Relaxed structures: Cs2Li4AsSb

In Cs2Li4AsSb, one Li atom in 16 (next to 1 As, 3 Li and 2 Sb) was replaced by Zn, Pt or Pb. All runs used one cell of 32 atoms, in which the atoms and the lattice relaxed.

Cs2Li4AsSb (Pmm2), relaxed in r2SCAN (our DFT code):
{"group": "Pmm2", "cell": {"a": 4.651, "b": 7.315, "c": 6.94}, "sites": [["As", "1c", 0.5, 0, 0.5354], ["Cs", "1a", 0, 0, 0.9981], ["Cs", "1d", 0.5, 0.5, 0.8068], ["Li", "2g", 0, 0.1755, 0.4903], ["Li", "2h", 0.5, 0.3029, 0.3377], ["Sb", "1b", 0, 0.5, 0.2746]]}

Cs2Li4AsSb (Pmm2), relaxed in SOGGA (VASP):
{"group": "Pmm2", "cell": {"a": 4.608, "b": 7.163, "c": 6.814}, "sites": [["As", "1c", 0.5, 0, 0.545], ["Cs", "1a", 0, 0, 0.0006], ["Cs", "1d", 0.5, 0.5, 0.8027], ["Li", "2g", 0, 0.1784, 0.496], ["Li", "2h", 0.5, 0.3001, 0.3325], ["Sb", "1b", 0, 0.5, 0.2655]]}

Cs2Li4AsSb (Pmm2), relaxed in r2SCAN+rVV10 (our DFT code):
{"group": "Pmm2", "cell": {"a": 4.629, "b": 7.239, "c": 6.889}, "sites": [["As", "1c", 0.5, 0, 0.5398], ["Cs", "1a", 0, 0, 0.998], ["Cs", "1d", 0.5, 0.5, 0.8052], ["Li", "2g", 0, 0.1767, 0.4927], ["Li", "2h", 0.5, 0.3015, 0.3356], ["Sb", "1b", 0, 0.5, 0.2714]]}

Zn substituting for Li (next to 1 As, 3 Li and 2 Sb) in Cs2Li4AsSb (Pmm2), 1 in 16, spin-polarized, relaxed in r2SCAN (our DFT code):
32
Lattice="0 7.303 6.9722 0 -7.3183 6.988 9.2635 0.0076 -6.9801" pbc="T T T"
As 6.948 0.015 -3.743
Li 9.253 -1.263 -3.442
Li 6.956 -2.183 -2.38
Li 6.953 2.218 -2.375
Sb 9.255 -3.629 -1.928
Cs 4.664 0.005 -0.018
Cs 6.94 -3.65 1.337
Cs 6.955 3.661 1.329
As 6.947 0.008 3.237
As 2.316 0.06 3.223
Li 4.642 -1.271 3.539
Li 4.617 6.04 3.526
Li 4.627 -6.023 3.567
Li 0.02 1.298 3.557
Li 4.612 1.298 3.557
Li 2.316 -2.206 4.614
Li 6.939 -2.191 4.6
Li 6.943 2.21 4.606
Li 2.316 5.074 4.617
Li 2.316 -5.087 4.651
Zn 2.316 2.037 4.94
Sb 0.018 3.644 5.021
Sb 4.613 3.644 5.021
Sb 4.64 -3.637 5.053
Cs 0.043 -0.006 6.984
Cs 4.589 -0.006 6.984
Cs 9.232 -0.002 6.962
Cs 2.316 3.519 8.289
Cs 2.316 -3.705 8.387
As 2.316 -0.011 10.288
Li 0.015 -1.278 10.514
Li 0.004 1.28 10.539

Zn substituting for Li (next to 1 As, 3 Li and 2 Sb) in Cs2Li4AsSb (Pmm2), 1 in 16, spin-polarized, relaxed in PBEsol (our DFT code) (doubtful):
32
Lattice="0 7.1874 6.897 0 -7.2112 6.9218 9.1666 0.0119 -6.9094" pbc="T T T"
As 6.871 -0.003 -3.728
Li 9.148 -1.281 -3.416
Li 9.152 1.289 -3.432
Li 6.877 -2.143 -2.3
Li 6.872 2.145 -2.295
Sb 9.153 -3.59 -1.857
Cs 4.607 0.015 -0.02
Cs 6.865 -3.614 1.375
Cs 6.885 3.585 1.363
As 6.879 -0.015 3.182
As 2.292 0.06 3.288
Li 4.57 5.917 3.436
Li 4.582 -5.922 3.488
Li 4.602 -1.293 3.493
Li 4.598 1.277 3.477
Li 2.292 -5.06 4.645
Li 2.292 -2.189 4.647
Li 6.873 -2.154 4.61
Li 6.878 2.133 4.615
Zn 2.292 2.174 4.602
Li 2.292 5.063 4.611
Sb 0.039 3.568 5.034
Sb 4.544 3.568 5.034
Sb 4.597 -3.602 5.052
Cs 0.037 -0.001 6.88
Cs 4.547 -0.001 6.88
Cs 9.143 0.003 6.889
Cs 2.292 -3.554 8.243
Cs 2.292 3.472 8.257
As 2.292 -0.019 10.088
Li 0.014 -1.294 10.358
Li 0.001 1.266 10.385

Zn substituting for Li (next to 1 As, 3 Li and 2 Sb) in Cs2Li4AsSb (Pmm2), 1 in 16, spin-polarized, relaxed in SOGGA (VASP) (doubtful):
32
Lattice="0 7.1598 6.8672 0 -7.1841 6.8926 9.1538 0.0121 -6.8799" pbc="T T T"
As 6.862 -0.004 -3.725
Li 9.136 -1.281 -3.41
Li 9.139 1.289 -3.431
Li 6.865 -2.129 -2.278
Li 6.863 2.129 -2.274
Sb 9.14 -3.578 -1.834
Cs 4.599 0.012 -0.025
Cs 6.857 -3.596 1.381
Cs 6.874 3.576 1.368
As 6.869 -0.016 3.154
As 2.288 0.06 3.269
Li 4.591 1.277 3.449
Li 4.563 5.888 3.409
Li 4.577 -5.895 3.461
Li 4.594 -1.293 3.47
Li 2.288 -5.049 4.635
Li 2.288 -2.177 4.636
Li 6.866 -2.141 4.602
Li 6.867 2.117 4.606
Zn 2.288 2.169 4.581
Li 2.288 5.051 4.602
Sb 4.591 -3.59 5.045
Sb 0.04 3.554 5.024
Sb 4.537 3.554 5.024
Cs 0.041 0.001 6.842
Cs 4.535 0.001 6.842
Cs 9.132 0 6.855
Cs 2.288 -3.541 8.215
Cs 2.288 3.46 8.23
As 2.288 -0.02 10.031
Li 0.013 -1.296 10.301
Li 0 1.265 10.328

Zn substituting for Li (next to 1 As, 3 Li and 2 Sb) in Cs2Li4AsSb (Pmm2), 1 in 16, spin-polarized, relaxed in r2SCAN+rVV10 (our DFT code):
32
Lattice="0 7.2149 6.9151 0 -7.2397 6.941 9.2194 0.0124 -6.9281" pbc="T T T"
As 6.915 0.016 -3.747
Li 9.21 -1.258 -3.433
Li 6.922 -2.146 -2.343
Li 6.919 2.183 -2.341
Sb 9.212 -3.586 -1.883
Cs 4.643 0.006 -0.017
Cs 6.908 -3.61 1.34
Cs 6.921 3.617 1.327
As 6.914 0.004 3.181
As 2.305 0.055 3.161
Li 4.605 -5.948 3.527
Li 4.619 -1.271 3.495
Li 0.018 1.288 3.51
Li 4.592 1.288 3.51
Li 4.596 5.957 3.479
Li 2.305 -5.044 4.635
Li 2.305 -2.169 4.6
Li 6.907 -2.158 4.585
Li 6.91 2.171 4.587
Li 2.305 5.024 4.596
Zn 2.305 1.999 4.903
Sb 4.617 -3.599 5.046
Sb 0.019 3.598 5.011
Sb 4.591 3.598 5.011
Cs 0.036 -0.007 6.935
Cs 4.573 -0.007 6.935
Cs 9.186 -0.006 6.911
Cs 2.305 3.481 8.238
Cs 2.305 -3.661 8.329
As 2.305 -0.021 10.177
Li 0.014 -1.283 10.42
Li 0.005 1.267 10.442

Zn substituting for Li (next to 1 As, 3 Li and 2 Sb) in Cs2Li4AsSb (Pmm2), 1 in 16, spin-polarized, relaxed in HSE06 (our DFT code):
32
Lattice="0 7.3107 6.9536 0 -7.3241 6.9675 9.2494 0.0067 -6.9605" pbc="T T T"
As 6.937 0.016 -3.727
Li 9.241 -1.26 -3.428
Li 6.948 -2.19 -2.38
Li 6.939 2.227 -2.372
Sb 9.243 -3.632 -1.927
Cs 4.644 0.005 -0.034
Cs 6.929 -3.655 1.337
Cs 6.945 3.663 1.33
As 6.937 0.01 3.233
As 2.312 0.056 3.21
Li 4.633 -1.267 3.532
Li 0.009 1.296 3.542
Li 4.616 1.296 3.542
Li 4.61 6.049 3.526
Li 4.618 -6.031 3.562
Li 2.312 -5.081 4.634
Li 2.312 -2.207 4.596
Li 6.927 -2.197 4.58
Li 6.936 2.22 4.589
Li 2.312 5.074 4.604
Zn 2.312 2.028 4.942
Sb 4.631 -3.638 5.034
Sb 0.011 3.65 5.004
Sb 4.614 3.65 5.004
Cs 9.23 -0.001 6.926
Cs 0.018 -0.012 6.959
Cs 4.607 -0.012 6.959
Cs 2.312 3.528 8.277
Cs 2.312 -3.701 8.369
As 2.312 -0.009 10.277
Li 0.014 -1.275 10.494
Li 0.007 1.28 10.516

Pt substituting for Li (next to 1 As, 3 Li and 2 Sb) in Cs2Li4AsSb (Pmm2), 1 in 16, spin-polarized, relaxed in r2SCAN (our DFT code):
32
Lattice="0 7.3181 6.9988 0 -7.2809 6.9603 9.2 -0.0186 -6.9796" pbc="T T T"
As 6.906 -0.002 -3.731
Li 9.167 -1.299 -3.419
Li 6.878 -2.193 -2.352
Li 6.912 2.168 -2.326
Sb 9.175 -3.659 -1.93
Cs 9.191 -7.279 0.001
Cs 4.609 0.021 0.02
Cs 6.927 -3.625 1.364
Cs 6.873 3.675 1.383
As 6.894 0.016 3.249
As 2.3 -0.005 3.251
Li 4.605 -6.001 3.516
Li 9.195 1.299 3.535
Li 4.633 -1.28 3.561
Li 0.011 1.335 3.581
Li 4.589 1.335 3.581
Li 4.586 6.039 3.59
Pt 2.3 2.166 4.476
Li 2.3 -5.101 4.619
Li 2.3 -2.235 4.607
Li 6.922 -2.174 4.628
Li 2.3 5.022 4.594
Li 6.888 2.187 4.653
Sb 4.625 -3.641 5.049
Sb 0.052 3.637 5.151
Sb 4.548 3.637 5.151
Cs 0.173 0.092 6.914
Cs 4.427 0.092 6.914
Cs 2.3 3.612 8.273
Cs 2.3 -3.619 8.371
As 2.3 0.019 10.247
Li 0.014 -1.242 10.55

Pt substituting for Li (next to 1 As, 3 Li and 2 Sb) in Cs2Li4AsSb (Pmm2), 1 in 16, spin-polarized, relaxed in PBEsol (our DFT code):
32
Lattice="0 7.1951 6.9018 0 -7.1588 6.8641 9.1263 -0.0181 -6.883" pbc="T T T"
As 6.85 -0.003 -3.732
Li 9.096 -1.296 -3.398
Li 6.82 -2.143 -2.293
Li 6.856 2.114 -2.266
Sb 9.101 -3.599 -1.851
Cs 9.119 -7.159 -0.007
Cs 4.57 0.018 0.012
Cs 6.867 -3.566 1.361
Cs 6.823 3.611 1.38
As 2.282 0.004 3.161
As 6.84 0.015 3.151
Li 4.567 -5.88 3.439
Li 4.594 -1.278 3.485
Li 0.005 1.325 3.501
Li 4.559 1.325 3.501
Li 9.122 1.297 3.458
Li 4.552 5.92 3.512
Pt 2.282 2.138 4.426
Li 2.282 4.957 4.549
Li 2.282 -5.032 4.585
Li 2.282 -2.182 4.567
Li 6.869 -2.125 4.59
Li 6.834 2.132 4.617
Sb 4.589 -3.581 5.032
Sb 0.055 3.569 5.13
Sb 4.508 3.569 5.13
Cs 0.174 0.085 6.808
Cs 4.39 0.085 6.808
Cs 2.282 3.557 8.182
Cs 2.282 -3.548 8.266
As 2.282 0.02 10.054
Li 0.011 -1.239 10.376

Pt substituting for Li (next to 1 As, 3 Li and 2 Sb) in Cs2Li4AsSb (Pmm2), 1 in 16, spin-polarized, relaxed in SOGGA (VASP):
32
Lattice="0 7.1667 6.8716 0 -7.1362 6.8399 9.1063 -0.0153 -6.8557" pbc="T T T"
As 6.834 -0.003 -3.731
Li 9.077 -1.293 -3.394
Li 6.801 -2.129 -2.272
Li 6.842 2.098 -2.247
Sb 9.08 -3.585 -1.831
Cs 9.102 -7.135 -0.01
Cs 4.558 0.016 0.006
Cs 6.849 -3.556 1.366
Cs 6.811 3.596 1.382
As 2.277 0.011 3.149
As 6.825 0.012 3.125
Li 4.558 -5.857 3.417
Li 9.102 1.294 3.433
Li 4.582 -1.277 3.461
Li 0.004 1.323 3.472
Li 4.549 1.323 3.472
Li 4.543 5.891 3.482
Pt 2.277 2.135 4.42
Li 2.277 4.95 4.541
Li 2.277 -5.022 4.58
Li 2.277 -2.169 4.558
Li 6.859 -2.113 4.584
Li 6.817 2.114 4.609
Sb 4.58 -3.57 5.025
Sb 0.06 3.551 5.116
Sb 4.493 3.551 5.116
Cs 0.173 0.078 6.775
Cs 4.381 0.078 6.775
Cs 2.277 -3.53 8.239
Cs 2.277 3.539 8.161
As 2.277 0.017 10.003
Li 0.01 -1.245 10.322

Pt substituting for Li (next to 1 As, 3 Li and 2 Sb) in Cs2Li4AsSb (Pmm2), 1 in 16, spin-polarized, relaxed in r2SCAN+rVV10 (our DFT code):
32
Lattice="0 7.2342 6.9452 0 -7.2037 6.9135 9.1534 -0.0152 -6.9294" pbc="T T T"
As 6.868 -0.001 -3.74
Li 9.121 -1.292 -3.413
Li 6.842 -2.154 -2.317
Li 6.876 2.132 -2.293
Sb 9.129 -3.615 -1.887
Cs 9.146 -7.199 0.006
Cs 4.584 0.02 0.021
Cs 6.895 -3.587 1.364
Cs 6.835 3.631 1.38
As 2.288 -0.008 3.185
As 6.862 0.015 3.19
Li 4.58 -5.924 3.477
Li 4.609 -1.277 3.516
Li 0.006 1.325 3.535
Li 4.571 1.325 3.535
Li 9.15 1.295 3.493
Li 4.564 5.961 3.544
Pt 2.288 2.133 4.455
Li 2.288 -5.058 4.609
Li 2.288 -2.201 4.583
Li 6.888 -2.139 4.612
Li 6.854 2.148 4.637
Li 2.288 4.976 4.574
Sb 4.601 -3.6 5.042
Sb 0.05 3.594 5.138
Sb 4.527 3.594 5.138
Cs 0.181 0.083 6.871
Cs 4.396 0.083 6.871
Cs 2.288 3.572 8.228
Cs 2.288 -3.58 8.314
As 2.288 0.014 10.15
Li 0.013 -1.242 10.458

Pt substituting for Li (next to 1 As, 3 Li and 2 Sb) in Cs2Li4AsSb (Pmm2), 1 in 16, spin-polarized, relaxed in HSE06 (our DFT code):
32
Lattice="0 7.3188 6.9706 0 -7.2947 6.9458 9.1928 -0.0121 -6.9582" pbc="T T T"
As 6.893 -0.001 -3.71
Li 9.162 -1.291 -3.39
Li 9.175 1.313 -3.402
Li 6.861 -2.214 -2.353
Li 6.905 2.188 -2.318
Sb 9.165 -3.662 -1.908
Cs 9.191 -7.285 -0.004
Cs 4.599 0.022 0.008
Cs 6.902 -3.635 1.362
Cs 6.887 3.672 1.374
As 2.298 -0.013 3.225
As 6.896 0.011 3.248
Li 4.599 -6.014 3.526
Li 9.19 1.293 3.539
Li 4.627 -1.279 3.569
Li 4.615 1.325 3.557
Li 4.58 6.053 3.57
Pt 2.298 2.15 4.438
Li 2.298 -5.09 4.606
Li 2.298 -2.256 4.609
Li 6.929 -2.202 4.605
Li 6.884 2.2 4.64
Li 2.298 5.036 4.573
Sb 4.624 -3.65 5.05
Sb 0.071 3.63 5.125
Sb 4.525 3.63 5.125
Cs 0.131 0.079 6.901
Cs 4.465 0.079 6.901
Cs 2.298 -3.601 8.328
Cs 2.298 3.61 8.26
As 2.298 0.019 10.211
Li 0.017 -1.242 10.516

Pb substituting for Li (next to 1 As, 3 Li and 2 Sb) in Cs2Li4AsSb (Pmm2), 1 in 16, spin-polarized, relaxed in r2SCAN (our DFT code):
32
Lattice="0 7.3401 7.0764 0 -7.3561 7.0935 9.3349 0.008 -7.0849" pbc="T T T"
As 6.997 0.031 -3.798
Li 9.297 1.337 -3.593
Li 9.334 -1.268 -3.521
Li 7.056 -2.168 -2.456
Li 6.973 2.229 -2.414
Sb 9.332 -3.628 -1.958
Sb 9.256 3.728 -2.027
Cs 4.657 -0.004 -0.071
Cs 9.138 -0.109 0.103
Cs 6.947 -3.672 1.342
Cs 7.055 3.676 1.333
As 2.334 -0.048 3.038
As 7.006 0.023 3.287
Li 4.706 1.329 3.492
Li 4.634 -6.026 3.631
Li 4.669 -1.276 3.564
Li 4.65 6.098 3.589
Li 6.946 -2.176 4.629
Li 2.334 -2.171 4.708
Li 7.03 2.221 4.671
Li 2.334 5.09 4.686
Li 2.334 -5.086 4.771
Sb 4.67 -3.636 5.127
Sb 4.746 3.72 5.058
Pb 2.334 1.846 5.273
Cs 4.864 -0.117 7.188
Cs 2.334 3.617 8.542
Cs 2.334 -3.723 8.556
As 2.334 0.001 10.526
Li 0.018 -1.258 10.683
Li 0.033 1.314 10.708
Cs 0.011 -0.02 14.099

Pb substituting for Li (next to 1 As, 3 Li and 2 Sb) in Cs2Li4AsSb (Pmm2), 1 in 16, spin-polarized, relaxed in PBEsol (our DFT code):
32
Lattice="0 7.1953 6.9729 0 -7.2186 6.9975 9.2649 0.0116 -6.9852" pbc="T T T"
As 6.943 0.028 -3.803
Li 9.228 1.337 -3.573
Li 7.003 -2.114 -2.394
Li 6.92 2.168 -2.355
Sb 9.263 -3.558 -1.877
Sb 9.184 3.652 -1.928
Cs 4.62 0.004 -0.08
Cs 9.06 -0.092 0.088
Cs 6.9 -3.594 1.345
Cs 6.997 3.613 1.333
As 2.316 -0.037 2.952
As 6.954 0.017 3.182
Li 4.669 1.325 3.412
Li 0 -1.271 3.487
Li 4.632 -1.271 3.487
Li 4.615 5.951 3.508
Li 4.602 -5.901 3.55
Li 6.895 -2.125 4.591
Li 6.978 2.157 4.63
Li 2.316 -5.007 4.726
Li 2.316 -2.104 4.673
Li 2.316 4.99 4.655
Sb 4.634 -3.57 5.108
Sb 4.714 3.64 5.057
Pb 2.316 1.78 5.207
Cs 4.837 -0.103 7.073
Cs 2.316 -3.633 8.438
Cs 2.316 3.528 8.433
As 2.316 -0.015 10.318
Li 0.017 -1.268 10.505
Li 0.03 1.294 10.523
Cs 0.013 -0.019 13.891

Pb substituting for Li (next to 1 As, 3 Li and 2 Sb) in Cs2Li4AsSb (Pmm2), 1 in 16, spin-polarized, relaxed in SOGGA (VASP):
32
Lattice="0 7.1597 6.9486 0 -7.1757 6.9658 9.2483 0.008 -6.9572" pbc="T T T"
As 6.932 0.025 -3.8
Li 9.215 1.337 -3.573
Li 6.987 -2.103 -2.376
Li 6.909 2.147 -2.333
Sb 9.247 -3.542 -1.856
Sb 9.172 3.624 -1.899
Cs 4.615 0.004 -0.085
Cs 9.024 -0.083 0.076
Cs 6.987 3.597 1.342
Cs 6.886 -3.571 1.351
As 2.312 -0.025 2.931
As 6.94 0.017 3.157
Li 4.657 1.329 3.384
Li 4.596 -5.863 3.518
Li 0.001 -1.265 3.466
Li 4.623 -1.265 3.466
Li 4.608 5.911 3.483
Li 6.886 -2.111 4.582
Li 6.963 2.139 4.624
Li 2.312 -4.987 4.713
Li 2.312 -2.074 4.672
Li 2.312 4.97 4.652
Sb 4.626 -3.55 5.102
Sb 4.701 3.616 5.058
Pb 2.312 1.758 5.192
Cs 4.848 -0.091 7.033
Cs 2.312 -3.595 8.408
Cs 2.312 3.509 8.408
As 2.312 -0.011 10.252
Li 0.016 -1.265 10.449
Li 0.029 1.296 10.467
Cs 0.009 -0.012 13.829

Pb substituting for Li (next to 1 As, 3 Li and 2 Sb) in Cs2Li4AsSb (Pmm2), 1 in 16, spin-polarized, relaxed in r2SCAN+rVV10 (our DFT code):
32
Lattice="0 7.2494 7.0356 0 -7.2485 7.0351 9.2975 -0.0005 -7.0353" pbc="T T T"
As 6.972 0.029 -3.796
Li 9.26 1.337 -3.585
Li 9.296 -1.26 -3.514
Li 7.031 -2.136 -2.423
Li 6.942 2.184 -2.373
Sb 9.216 3.669 -1.958
Cs 4.638 -0.001 -0.07
Cs 9.06 -0.104 0.095
Cs 6.929 -3.62 1.343
Cs 7.017 3.629 1.344
As 2.324 -0.027 2.979
As 6.974 0.03 3.24
Li 4.687 1.337 3.45
Li 4.65 -1.26 3.521
Li 4.616 -5.932 3.572
Li 4.632 6.005 3.557
Li 6.916 -2.136 4.612
Li 2.324 -5.028 4.737
Li 2.324 -2.107 4.698
Li 7.004 2.185 4.662
Li 2.324 5.019 4.67
Sb 0.003 -3.584 5.114
Sb 4.646 -3.584 5.114
Sb 4.73 3.669 5.077
Pb 2.324 1.784 5.252
Cs 4.886 -0.104 7.13
Cs 2.324 -3.642 8.48
Cs 2.324 3.574 8.484
As 2.324 0.007 10.401
Li 0.017 -1.244 10.593
Li 0.032 1.318 10.608
Cs 0.011 0 14.001
